FeNi2Co9N3 (P-3m1)

FeNi2Co9N3 was derived from FeCo3N (Pm-3m) by replacing 66.7% of the Fe by In in an ordered pattern, then replacing In by Ni.

How was it computed?
Structure relaxed by r2SCAN in the program VASP. Also run on that structure: PBEsol+SOC (VASP). Relaxed separately: PBEsol (VASP).

Computing times, on virtual CPUs of a shared Intel Xeon server
Method | k-points | One run
r2SCAN (VASP) | 7×7×5 | not given
PBEsol (VASP) | 7×7×5 | not given
PBEsol+SOC (VASP) | 7×7×5 | not given
revTPSS (VASP) | 7×7×5 | not given
PBEsol+DMFT (w2dynamics) | 8×8×6 | 14 min on 16 CPUs
One run is the wall time to compute the 15-atom cell from scratch, at fixed geometry with those k-points, plus any analysis of its bands, orbitals and charges, which differs between methods. DMFT's k-points and times are for primitive cells, which can have fewer atoms, and one run covers its bands and all the iterations of its loop.

r2SCAN tends to overstate a metal's moments. The density of states is a broadened average over interpolated bands, and can be 20% or more from the value at the Fermi level itself. The spins were started parallel, and another order may lie lower.

Where are the atoms?
The crystal is trigonal (P-3m1). Its primitive cell in POSCAR format:
FeNi2Co9N3
1.0
2.6223 3.7086 2.6223
2.6223 3.7086 -2.6223
-5.2367 3.7029 0
N Fe Ni Co
3 1 2 9
Direct
0.3333 0.3333 0.8309
0.6667 0.6667 0.1691
0 0 0.5
0 0 0
0.3333 0.3333 0.3287
0.6667 0.6667 0.6713
0 0.5 0
0.3297 0.8351 0.3302
0.6703 0.1649 0.6698
0.5 0 0
0.8351 0.3297 0.3302
0.1649 0.6703 0.6698
0.1649 0.1649 0.6698
0.5 0.5 0
0.8351 0.8351 0.3302

What does the calculation predict?
Formation energy (eV/atom): r2SCAN gives 0.022, PBEsol gives −0.038
Spin moment per atom (μB): r2SCAN gives 1.28, PBEsol gives 1.14, PBEsol+SOC gives 1.15
Volume per atom (Å³): r2SCAN gives 10.19, PBEsol gives 9.91
Density of states within 0.4 eV of E_F (states/eV per atom): r2SCAN gives 0.88, PBEsol gives 1.13, PBEsol+SOC gives 1.14

It has no band gap in r2SCAN, and the states at the Fermi level are mainly Co d and Ni d. Dynamical mean-field theory (PBEsol+DMFT in w2dynamics; U = 8.1 eV and J = 0.88 eV on Co d; U = 7.2 eV and J = 0.82 eV on Fe d; U = 8.9 eV and J = 0.93 eV on Ni d; a static U of 6 eV on N p) describes the paramagnet at 600 K. Such results depend on U and J, and some true Mott insulators stay metals. The paramagnet is a metal whose carriers scatter off the localised d electrons of Fe, so no mass enhancement is given. It has unscreened d moments of up to 2.9 μB.

What is known of its stability?
At 0 K, the machine-learned potential SevenNet-l3i5 finds it unstable, with imaginary vibration at the zone centre (down to 112i cm⁻¹). In r2SCAN it is unstable against its elements.